Relaxed structures: Cr4In

In Cr4In, every In atom was replaced by Mg, Zn or Ga. Each began in the structure of Cr4In, and the atoms and the lattice relaxed within its symmetry.

Cr4In (I4/m), relaxed in PBEsol (our DFT code):
{"group": "I4/m", "cell": {"a": 6.63, "c": 2.914}, "sites": [["Cr", "8h", 0.1107, 0.323, 0.5], ["In", "2a", 0, 0, 0]]}

Cr4In (I4/m), relaxed in vdW-DF3-opt1 (Quantum ESPRESSO):
{"group": "I4/m", "cell": {"a": 6.639, "c": 2.92}, "sites": [["Cr", "8h", 0.1108, 0.3233, 0.5], ["In", "2a", 0, 0, 0]]}

Cr4In (I4/m), relaxed in HSE06 (our DFT code):
{"group": "I4/m", "cell": {"a": 6.636, "c": 2.93}, "sites": [["Cr", "8h", 0.1084, 0.3259, 0.5], ["In", "2a", 0, 0, 0]]}

Cr4In (I4/m), relaxed in LDA (CP2K):
{"group": "I4/m", "cell": {"a": 6.568, "c": 2.89}, "sites": [["Cr", "8h", 0.1107, 0.6764, 0.5], ["In", "2a", 0, 0, 0]]}

Cr4Mg (I4/m), relaxed in vdW-DF3-opt1 (Quantum ESPRESSO):
{"group": "I4/m", "cell": {"a": 6.589, "c": 2.834}, "sites": [["Cr", "8h", 0.1167, 0.6783, 0.5], ["Mg", "2a", 0, 0, 0]]}

Cr4Mg (I4/m), relaxed in HSE06 (our DFT code):
{"group": "I4/m", "cell": {"a": 6.575, "c": 2.837}, "sites": [["Cr", "8h", 0.1186, 0.3227, 0.5], ["Mg", "2a", 0, 0, 0]]}

Cr4Zn (I4/m), relaxed in PBEsol (our DFT code):
{"group": "I4/m", "cell": {"a": 6.373, "c": 2.849}, "sites": [["Cr", "8h", 0.1145, 0.3139, 0.5], ["Zn", "2a", 0, 0, 0]]}

Cr4Zn (I4/m), relaxed in vdW-DF3-opt1 (Quantum ESPRESSO):
{"group": "I4/m", "cell": {"a": 6.378, "c": 2.855}, "sites": [["Cr", "8h", 0.1148, 0.6859, 0.5], ["Zn", "2a", 0, 0, 0]]}

Cr4Zn (I4/m), relaxed in HSE06 (our DFT code):
{"group": "I4/m", "cell": {"a": 6.377, "c": 2.864}, "sites": [["Cr", "8h", 0.1152, 0.6837, 0.5], ["Zn", "2a", 0, 0, 0]]}

Cr4Ga (I4/m), relaxed in vdW-DF3-opt1 (Quantum ESPRESSO):
{"group": "I4/m", "cell": {"a": 6.37, "c": 2.877}, "sites": [["Cr", "8h", 0.1112, 0.6878, 0.5], ["Ga", "2a", 0, 0, 0]]}
